Computed properties of Na2Sb2TeSe3 (Pm)

This crystal was modelled from NaSbTe2 (R-3m) by replacing 75% of the Te by Se in an ordered pattern.

How was it computed?
PBEsol: plane-wave DFT (VASP), gave the structure
PBE0@PBE: hybrid DFT (GPAW), at the PBEsol geometry
MACE-MPA-0+D3(BJ): machine-learned potential, relaxed for itself

Computing times, on virtual CPUs of a shared server
Method | k-points | One run
PBEsol (VASP) | 6×4×3 | not given
PBE0@PBE (GPAW) | 3×2×2 | 64 s on 2 CPUs
MACE-MPA-0+D3(BJ) | n/a | under 1 s on 1 CPU
One run is the wall time to compute the 8-atom cell from scratch, at fixed geometry with those k-points, plus any analysis of its bands, orbitals and charges, which differs between methods.

The PBE0@PBE k-mesh misses a band edge, which was reached by a step of 0.34 eV along the PBEsol bands. Spin-orbit coupling is left out of the properties listed below, though the crystal holds Te.

Where are the atoms?
data_Na2Sb2TeSe3
_symmetry_space_group_name_H-M 'Pm'
_symmetry_Int_Tables_number 6
_cell_length_a 7.193
_cell_length_b 4.16
_cell_length_c 7.525
_cell_angle_alpha 90
_cell_angle_beta 108.6
_cell_angle_gamma 90
loop_
_atom_site_label
_atom_site_fract_x
_atom_site_fract_y
_atom_site_fract_z
Na1 0.0207 0 0.0201
Na2 0.4865 0.5 0.005
Sb1 0.9992 0.5 0.4887
Sb2 0.494 0 0.4925
Se1 0.2407 0 0.7185
Te1 0.7478 0.5 0.744
Se2 0.7553 0 0.2662
Se3 0.2558 0.5 0.265

What does the calculation predict?
Property | Method and value
Band gap (eV) | PBEsol gives 0.62, PBE0@PBE gives 1.78
Formation energy (eV/atom) | PBEsol gives −0.574, MACE-MPA-0+D3(BJ) gives −0.632
Volume per atom (Å³) | PBEsol gives 26.67, MACE-MPA-0+D3(BJ) gives 26.38
Bulk modulus (GPa) | PBEsol gives 37, MACE-MPA-0+D3(BJ) gives 37

In PBEsol the gap is indirect; the valence edge is mainly Se p, Te p and Sb s; the conduction edge is mainly Sb p and Se s.

What is known of its stability?
At 0 K, PBEsol finds no imaginary vibration at the zone centre. Its PBEsol energy of mixing from NaSbTe2 and NaSbSe2 in the R-3m structure is +9 meV/atom.